Computed properties of Hf2PtSSe5 (P3m1)

Hf2PtSSe5 was derived from Hf2TiSSe5 (P3m1; itself made from HfSe2 by substitution) by replacing Ti by Sn, then replacing Sn by Pt.

Method
The geometry is from r2SCAN+rVV10 (our DFT code, 500 eV cutoff) under symmetry constraints. Single-point runs followed with the hybrid HSE06 (our DFT code). Values from rVV10 (our DFT code) follow a separate relaxation.

Computing times, on virtual CPUs of a shared Intel Xeon server
Method | k-points | One run
r2SCAN+rVV10 (our DFT code) | 10×10×2 | 2.9 min on 1 CPU
r2SCAN+rVV10 (VASP) | 10×10×2 | not given
rVV10 (our DFT code) | 10×10×2 | 94 s on 1 CPU
r2SCAN (VASP) | 10×10×2 | not given
DD-r2SCANH (VASP) | 5×5×1 | not given
HSE06 (our DFT code) | 10×10×2 | 1.8 min on 8 CPUs
One run is the wall time to compute the 9-atom cell from scratch, at fixed geometry with those k-points, plus any analysis of its bands, orbitals and charges, which differs between methods. One run of DD-r2SCANH (VASP) leaves out the run for its permittivity.

Spin-orbit coupling is left out of the properties listed below, though the crystal holds Pt. The formation energy's elemental references include the S8 molecule.

Structure
{"space_group": "P3m1 (No. 156)", "abc_angstrom": [3.713, 3.713, 17.834], "angles": [90, 90, 120], "sites": [["S", "1a", 0, 0, 0.9105], ["Pt", "1b", 0.3333, 0.6667, 0.6691], ["Se", "1a", 0, 0, 0.2506], ["Se", "1c", 0.6667, 0.3333, 0.0773], ["Se", "1a", 0, 0, 0.5959], ["Se", "1c", 0.6667, 0.3333, 0.4274], ["Se", "1c", 0.6667, 0.3333, 0.7424], ["Hf", "1b", 0.3333, 0.6667, 0.9878], ["Hf", "1b", 0.3333, 0.6667, 0.339]]}

Properties
Property | r2SCAN+rVV10 | HSE06 | rVV10
Band gap (eV) | 0.57 | 0.89 | 0.23
Formation energy (eV/atom) | −1.230 | n/a | −1.032
Volume per atom (Å³) | 23.66 | n/a | 24.27
Bulk modulus (GPa) | n/a | n/a | 39

In r2SCAN+rVV10 the gap is indirect; the valence edge is mainly Se p; the conduction edge is mainly Hf d.